Relaxed structures: GaBP2

In GaBP2, one Ga atom in 9 was replaced by Mg or Si. All runs used one cell of 36 atoms, in which the atoms and the lattice relaxed.

Mg substituting for Ga in GaBP2 (P3m1), 1 in 9, relaxed in PBEsol (Quantum ESPRESSO):
{"group": "R3m", "cell": {"a": 10.401, "c": 17.961}, "sites": [["B", "9b", 0.221, 0.442, 0.6686], ["B", "9b", 0.2216, 0.4432, 0.9993], ["B", "9b", 0.2217, 0.1108, 0.6611], ["Ga", "3a", 0, 0, 0.1658], ["Ga", "3a", 0, 0, 0.4964], ["Ga", "18c", 0.0063, 0.338, 0.4977], ["Mg", "3a", 0, 0, 0.8218], ["P", "3a", 0, 0, 0.0361], ["P", "3a", 0, 0, 0.3658], ["P", "3a", 0, 0, 0.6898], ["P", "9b", 0.2197, 0.1098, 0.8935], ["P", "9b", 0.2208, 0.4416, 0.2181], ["P", "9b", 0.2217, 0.4433, 0.8888], ["P", "18c", 0.0026, 0.3351, 0.3667]]}

Si substituting for Ga in GaBP2 (P3m1), 1 in 9, spin-polarized, relaxed in PBEsol (Quantum ESPRESSO):
{"group": "R3m", "cell": {"a": 10.449, "c": 17.646}, "sites": [["B", "9b", 0.2206, 0.1103, 0.998], ["B", "9b", 0.2212, 0.4424, 0.3344], ["B", "9b", 0.2215, 0.1107, 0.3323], ["Ga", "3a", 0, 0, 0.1634], ["Ga", "3a", 0, 0, 0.4977], ["Ga", "18c", 0.0012, 0.3317, 0.1636], ["P", "3a", 0, 0, 0.0315], ["P", "3a", 0, 0, 0.3661], ["P", "3a", 0, 0, 0.7032], ["P", "9b", 0.22, 0.11, 0.8854], ["P", "9b", 0.221, 0.1105, 0.5559], ["P", "9b", 0.2215, 0.1108, 0.2209], ["P", "18c", 0.0001, 0.3345, 0.6986], ["Si", "3a", 0, 0, 0.8344]]}
